Relaxed structures: AgInSeTe

In AgInSeTe, one Te atom in 7 was replaced by Br or I. All runs used one cell of 28 atoms, in which the atoms and the lattice relaxed.

AgInSeTe (R3m), relaxed in PBEsol:
{"group": "R3m", "cell": {"a": 4.446, "c": 21.328}, "sites": [["Ag", "3a", 0, 0, 0.0004], ["In", "3a", 0, 0, 0.505], ["Se", "3a", 0, 0, 0.1258], ["Te", "3a", 0, 0, 0.6336]]}

AgInSeTe (R3m), relaxed in HISS:
{"group": "R3m", "cell": {"a": 4.446, "c": 21.713}, "sites": [["Ag", "3a", 0, 0, 0.9987], ["In", "3a", 0, 0, 0.4938], ["Se", "3a", 0, 0, 0.8725], ["Te", "3a", 0, 0, 0.3702]]}

AgInSeTe (R3m), relaxed in HSE06:
{"group": "R3m", "cell": {"a": 4.477, "c": 21.752}, "sites": [["Ag", "3a", 0, 0, 0.0004], ["In", "3a", 0, 0, 0.5063], ["Se", "3a", 0, 0, 0.1272], ["Te", "3a", 0, 0, 0.6309]]}

Br substituting for Te in AgInSeTe (R3m), 1 in 7, relaxed in PBEsol:
{"group": "R3", "cell": {"a": 11.753, "c": 21.456}, "sites": [["Ag", "3a", 0, 0, 0.5729], ["Ag", "9b", 0.053, 0.2392, 0.2363], ["Ag", "9b", 0.1411, 0.716, 0.5689], ["Br", "3a", 0, 0, 0.9306], ["In", "3a", 0, 0, 0.0706], ["In", "9b", 0.0354, 0.2321, 0.7333], ["In", "9b", 0.1476, 0.7143, 0.0659], ["Se", "3a", 0, 0, 0.4475], ["Se", "9b", 0.0531, 0.2638, 0.1141], ["Se", "9b", 0.1358, 0.7052, 0.4452], ["Te", "9b", 0.0472, 0.2391, 0.6061], ["Te", "9b", 0.1455, 0.7191, 0.9384]]}

Br substituting for Te in AgInSeTe (R3m), 1 in 7, relaxed in HSE06:
{"group": "R3", "cell": {"a": 11.779, "c": 22.143}, "sites": [["Ag", "3a", 0, 0, 0.1476], ["Ag", "9b", 0.0581, 0.2425, 0.8086], ["Ag", "9b", 0.1349, 0.717, 0.1407], ["Br", "3a", 0, 0, 0.4714], ["In", "3a", 0, 0, 0.6166], ["In", "9b", 0.0354, 0.2346, 0.3075], ["In", "9b", 0.151, 0.7195, 0.6384], ["Se", "3a", 0, 0, 0.0189], ["Se", "9b", 0.0526, 0.2623, 0.6871], ["Se", "9b", 0.1321, 0.7066, 0.0153], ["Te", "9b", 0.0472, 0.2394, 0.1845], ["Te", "9b", 0.1494, 0.7229, 0.5152]]}

I substituting for Te in AgInSeTe (R3m), 1 in 7, relaxed in PBEsol:
{"group": "R3", "cell": {"a": 11.716, "c": 21.556}, "sites": [["Ag", "3a", 0, 0, 0.1374], ["Ag", "9b", 0.0468, 0.2394, 0.8064], ["Ag", "9b", 0.1533, 0.7139, 0.1344], ["I", "3a", 0, 0, 0.5265], ["In", "3a", 0, 0, 0.7284], ["In", "9b", 0.0361, 0.234, 0.2991], ["In", "9b", 0.1464, 0.7155, 0.6337], ["Se", "3a", 0, 0, 0.0133], ["Se", "9b", 0.0531, 0.2662, 0.682], ["Se", "9b", 0.1379, 0.7047, 0.0123], ["Te", "9b", 0.0523, 0.2401, 0.1727], ["Te", "9b", 0.1372, 0.714, 0.5063]]}

I substituting for Te in AgInSeTe (R3m), 1 in 7, relaxed in r2SCAN:
{"group": "R3", "cell": {"a": 11.815, "c": 21.843}, "sites": [["Ag", "3a", 0, 0, 0.8627], ["Ag", "9b", 0.0461, 0.821, 0.533], ["Ag", "9b", 0.1403, 0.4259, 0.8586], ["I", "3a", 0, 0, 0.4702], ["In", "3a", 0, 0, 0.2769], ["In", "9b", 0.0499, 0.814, 0.0337], ["In", "9b", 0.1349, 0.433, 0.3679], ["Se", "3a", 0, 0, 0.9887], ["Se", "9b", 0.0372, 0.8038, 0.6559], ["Se", "9b", 0.1145, 0.3934, 0.9842], ["Te", "9b", 0.0478, 0.8043, 0.1594], ["Te", "9b", 0.147, 0.426, 0.4924]]}

I substituting for Te in AgInSeTe (R3m), 1 in 7, relaxed in HISS:
{"group": "R3", "cell": {"a": 11.762, "c": 21.85}, "sites": [["Ag", "3a", 0, 0, 0.5645], ["Ag", "9b", 0.0485, 0.2448, 0.2371], ["Ag", "9b", 0.1524, 0.7102, 0.5625], ["I", "3a", 0, 0, 0.9588], ["In", "3a", 0, 0, 0.1464], ["In", "9b", 0.0345, 0.2329, 0.7278], ["In", "9b", 0.1482, 0.7168, 0.0609], ["Se", "3a", 0, 0, 0.4382], ["Se", "9b", 0.0549, 0.444, 0.7777], ["Se", "9b", 0.1365, 0.7038, 0.4383], ["Te", "9b", 0.0568, 0.2404, 0.605], ["Te", "9b", 0.1397, 0.7138, 0.9368]]}

I substituting for Te in AgInSeTe (R3m), 1 in 7, relaxed in HSE06:
{"group": "R3", "cell": {"a": 11.835, "c": 21.943}, "sites": [["Ag", "3a", 0, 0, 0.8625], ["Ag", "9b", 0.0445, 0.8172, 0.5331], ["Ag", "9b", 0.1376, 0.4226, 0.8578], ["I", "3a", 0, 0, 0.4741], ["In", "3a", 0, 0, 0.2778], ["In", "9b", 0.0507, 0.8153, 0.0342], ["In", "9b", 0.1346, 0.433, 0.3676], ["Se", "3a", 0, 0, 0.9894], ["Se", "9b", 0.0376, 0.803, 0.6568], ["Se", "9b", 0.1128, 0.391, 0.984], ["Te", "9b", 0.0473, 0.8064, 0.1589], ["Te", "9b", 0.1488, 0.4263, 0.4909]]}
